Cs2MoCdF6 (Fm-3m)

This crystal was derived from Cs2MoHgF6 (Fm-3m) by replacing Hg by Na, then replacing Na by Cd.

The geometry is from PBE (420 eV cutoff) under symmetry constraints. Values from the machine-learned potential MACE-MPA-0 and r2SCAN follow a separate relaxation.

Computing times, on virtual CPUs of a shared Intel Xeon (Granite Rapids) server
Method | k-points | One run
PBE | 6×6×6 | 77 s on 1 CPU
r2SCAN | 6×6×6 | 2.1 min on 1 CPU
HSE06 | 3×3×3 | 3.4 min on 2 CPUs
MACE-MPA-0 | n/a | under 1 s on 1 CPU
One run is the wall time to compute the 10-atom cell from scratch, at fixed geometry with those k-points, plus any analysis of its bands, orbitals and charges, which differs between methods.

A machine-learned potential finds that this structure, once disturbed, distorts and gains at least 35 meV per atom. The density of states is a broadened average over interpolated bands, and can be 20% or more from the value at the Fermi level itself. Bulk Cs2MoCdF6 was computed with parallel spins. At its relaxed geometry under PBE, the lower of two antiparallel starts ends within 15 meV per magnetic atom, so the true order is left open.

Band gap (eV): PBE gives 0.00, r2SCAN gives 0.19
Formation energy (eV/atom): PBE gives −2.316
Spin moment per atom (μB): PBE gives 0.20, r2SCAN gives 0.40
Volume per atom (Å³): PBE gives 25.01, MACE-MPA-0 gives 20.85
Bulk modulus (GPa): MACE-MPA-0 gives 17
Density of states at E_F (states/eV per atom): PBE gives 0.77
Highest phonon at Γ (cm⁻¹): PBE gives 557, MACE-MPA-0 gives 400

It has no band gap in PBE, and the states at the Fermi level are mainly Mo d and F p.

At 0 K, PBE finds it unstable, with imaginary vibration at the zone centre (down to 71i cm⁻¹), though r2SCAN finds no imaginary vibration at the zone centre.

The crystal is cubic (Fm-3m). Its primitive cell in extended XYZ format, in Å:
10
Lattice="-3.5358 2.0414 5.774 0 -4.0828 5.774 3.5358 2.0414 5.774" pbc="T T T"
F 2.139 1.235 6.915
F 2.139 -1.235 10.407
F -2.139 -1.235 10.407
F 0 -2.469 6.915
F 0 2.469 10.407
F -2.139 1.235 6.915
Mo 0 0 0
Cs 0 0 4.33
Cs 0 0 12.991
Cd 0 0 8.661